Crystal record: SrGa4Ge3 (P4/mmm)

This crystal was modelled from SrZn4Ge3 (P4/mmm) by replacing Zn by Ag, then replacing Ag by Ga.

How was it computed?
Our DFT code relaxed the cell in r2SCAN, with our DFT code's soft PAW datasets, plane waves to 500 eV, Gaussian smearing of 0.1 eV. That geometry also served for the hybrid M06-SX (VASP). A copy was also relaxed with PBEsol (our DFT code) and the machine-learned potential MACE-MPA-0.

Computing times, on virtual CPUs of a shared AMD EPYC server
Method | k-points | One run
r2SCAN (our DFT code) | 9×9×5 | 48 s on 1 CPU
r2SCAN (GPAW) | 9×9×5 | not given
PBEsol (our DFT code) | 9×9×5 | 37 s on 1 CPU
SCAN+rVV10 (VASP) | 9×9×5 | not given
LAK (VASP) | 9×9×5 | not given
M06-SX (VASP) | 8×8×4 | not given
HSE06 (our DFT code) | 7×7×4 | 36 s on 6 CPUs
MACE-MPA-0 | n/a | under 1 s on 1 CPU
One run is the wall time to compute the 8-atom cell from scratch, at fixed geometry with those k-points, plus any analysis of its bands, orbitals and charges, which differs between methods. M06-SX (VASP) takes its exact exchange from every second k-point along each axis.

The cell's proportions changed by 23% as it relaxed. M06-SX tends to make a metal's bands too wide and its moments too large, so a GGA is often nearer to measurement. M06-SX is a screened hybrid meta-GGA of the Minnesota family, meant for both molecules and solids. The density of states is a broadened average over interpolated bands, and can be 20% or more from the value at the Fermi level itself.

Where are the atoms?
The crystal is tetragonal, P4/mmm (No. 123), with a = 4.170 Å, c = 9.986 Å. Its sites are Ga 4i (0, 1/2, 0.325); Ge 1b (0, 0, 1/2), 2h (1/2, 1/2, 0.161); Sr 1a (0, 0, 0).

What does the calculation predict?
Property | r2SCAN | PBEsol | MACE-MPA-0 | M06-SX
Formation energy (eV/atom) | −0.087 | −0.140 | −0.129 | n/a
Volume per atom (Å³) | 21.70 | 21.10 | 23.03 | n/a
Density of states at E_F (states/eV per atom) | 0.44 | 0.41 | n/a | 0.31
Highest phonon at Γ (cm⁻¹) | n/a | 179 | 147 | n/a

It has no band gap in r2SCAN. It has none in M06-SX or HSE06 either.

What is known of its stability?
At 0 K, r2SCAN finds a vibration that is very soft or unstable.